Computed properties of Cd3Mg3S5Se (Cm)

This crystal was modelled from Cd3Zn3S5Se (Cm; itself made from ZnS by substitution) by replacing Zn by Mg.

How was it computed?
PBEsol: plane-wave DFT (VASP), gave the structure
HSE06@PBE: hybrid DFT (GPAW), at the PBEsol geometry
PET-OMat-S: machine-learned potential, relaxed for itself

Computing times, on virtual CPUs of a shared server
Method | k-points | One run
PBEsol (VASP) | 8×5×8 | not given
HSE06@PBE (GPAW) | 5×3×5 | 28 min on 8 CPUs
PET-OMat-S | n/a | under 1 s on 1 CPU
One run is the wall time to compute the 12-atom cell from scratch, at fixed geometry with those k-points, plus any analysis of its bands, orbitals and charges, which differs between methods.

The formation energy's elemental references include the S8 molecule.

Where are the atoms?
The crystal is monoclinic (Cm). Its primitive cell in fractional coordinates:
a, b, c = 4.109, 7.11, 10.231 Å; α, β, γ = 96.61°, 101.59°, 90°
S 0.8732 0.9487 0.7465
S 0.2087 0.7372 0.4175
S 0.5453 0.8472 0.0906
S 0.3737 0.4672 0.7475
S 0.0422 0.3479 0.0844
Mg 0.6682 0.8776 0.3365
Mg 0.3329 0.7795 0.6657
Mg 0.1651 0.4008 0.3301
Se 0.704 0.2341 0.4081
Cd 0.4999 0.5015 0.9999
Cd 0.001 0.9979 0.002
Cd 0.8357 0.2772 0.6713

What is known of its stability?
At 0 K, PET-OMat-S finds no imaginary vibration in a supercell of 24 atoms.

What does the calculation predict?
Property | Method and value
Band gap (eV) | PBEsol gives 1.81, HSE06@PBE gives 2.86
Formation energy (eV/atom) | PBEsol gives −0.988, PET-OMat-S gives −1.009
Volume per atom (Å³) | PBEsol gives 24.23, PET-OMat-S gives 25.21
Bulk modulus (GPa) | PET-OMat-S gives 52
Harmonic-mean electron mass (m_e) | PBEsol gives 0.182
Harmonic-mean hole mass (m_e) | PBEsol gives 0.47

In PBEsol the gap is direct; the valence edge is mainly S p; the conduction edge is mainly S s and Cd s.